Relaxed structures: TiS2

Films of TiS2 with (110) faces were cut to different thicknesses. Each has the bulk's composition, and bare surfaces. The in-plane lattice was held at the bulk's, and all atoms relaxed.

TiS2 (I-42d), relaxed in PBEsol (GPAW):
{"group": "I-42d", "cell": {"a": 5.371, "c": 9.973}, "sites": [["S", "8d", 0.2468, 0.25, 0.125], ["Ti", "4a", 0, 0, 0]]}

The (110) surface of TiS2 (I-42d), 5.7 Å film, relaxed in PBEsol (GPAW) (doubtful: the cells may differ in a second way, such as a distortion that only some of them made, so their differences needn't come from the stated change):
9
Lattice="6.2677 -0.0247 0 -1.644 6.0483 0 0 0 16.8729" pbc="T T F"
S 4.602 1.528 6.854
S 1.418 3.907 6.88
S 1.47 0.737 8.212
Ti 0.098 2.564 8.17
Ti 3.18 2.345 8.436
S 4.292 4.413 8.661
Ti 2.172 5.266 8.703
S 4.337 1.183 10.019
S 1.216 3.643 9.993

The (110) surface of TiS2 (I-42d), 7.6 Å film, relaxed in PBEsol (GPAW) (doubtful: the cells may differ in a second way, such as a distortion that only some of them made, so their differences needn't come from the stated change):
12
Lattice="6.2677 -0.0247 0 -1.644 6.0483 0 0 0 18.7838" pbc="T T F"
S 1.316 2.456 6.823
S 4.301 3.678 6.997
Ti -0.131 3.118 8.342
Ti 3.094 2.418 8.393
S 4.838 0.9 8.605
S 0.452 5.5 8.632
S 1.274 2.476 10.151
S 4.016 3.924 10.179
Ti 0.691 0.094 10.442
Ti 2.272 5.442 10.391
S 5.123 0.654 11.787
S 0.494 5.481 11.961

The (110) surface of TiS2 (I-42d), 9.6 Å film, relaxed in PBEsol (GPAW) (doubtful: the cells may differ in a second way, such as a distortion that only some of them made, so their differences needn't come from the stated change):
15
Lattice="6.2677 -0.0247 0 -1.644 6.0483 0 0 0 20.6946" pbc="T T F"
S 1.519 3.427 6.372
S 4.394 5.251 7.297
Ti 3.283 3.439 7.882
Ti 0.153 4.218 7.971
S 5.144 2.307 8.45
S 2.354 0.429 8.576
S 1.778 3.528 9.731
Ti 1.861 5.751 10.347
S 5.631 0.358 10.964
S 2.505 0.627 12.118
S -0.231 3.494 12.245
Ti 4.544 1.749 12.723
Ti 4.462 4.975 12.813
S 2.999 3.433 13.398
S 5.662 0.634 14.322
